Relaxed structures: Pb2HfZrO6

In Pb2HfZrO6, every Pb atom was replaced by Sr, Sn or Ba. Each began in the structure of Pb2HfZrO6, and the atoms and the lattice relaxed within its symmetry.

Sr2HfZrO6 (P4/mmm), unstable to distortion according to a learned potential, relaxed in PBE (VASP):
{"group": "P4/mmm", "cell": {"a": 4.156, "c": 8.315}, "sites": [["Hf", "1d", 0.5, 0.5, 0.5], ["O", "2e", 0, 0.5, 0.5], ["O", "2f", 0, 0.5, 0], ["O", "2h", 0.5, 0.5, 0.2516], ["Sr", "2g", 0, 0, 0.2514], ["Zr", "1c", 0.5, 0.5, 0]]}

Sn2HfZrO6 (P4/mmm), unstable to distortion according to a learned potential, relaxed in PBE (VASP):
{"group": "P4/mmm", "cell": {"a": 4.155, "c": 8.314}, "sites": [["Hf", "1d", 0.5, 0.5, 0.5], ["O", "2e", 0, 0.5, 0.5], ["O", "2f", 0, 0.5, 0], ["O", "2h", 0.5, 0.5, 0.2517], ["Sn", "2g", 0, 0, 0.2516], ["Zr", "1c", 0.5, 0.5, 0]]}

Sn2HfZrO6 (P4/mmm), held on the lattice of Pb2HfZrO6, relaxed in PBE (VASP):
{"group": "P4/mmm", "cell": {"a": 4.169, "c": 8.342}, "sites": [["Hf", "1d", 0.5, 0.5, 0.5], ["O", "2e", 0, 0.5, 0.5], ["O", "2f", 0, 0.5, 0], ["O", "2h", 0.5, 0.5, 0.2518], ["Sn", "2g", 0, 0, 0.2516], ["Zr", "1c", 0.5, 0.5, 0]]}
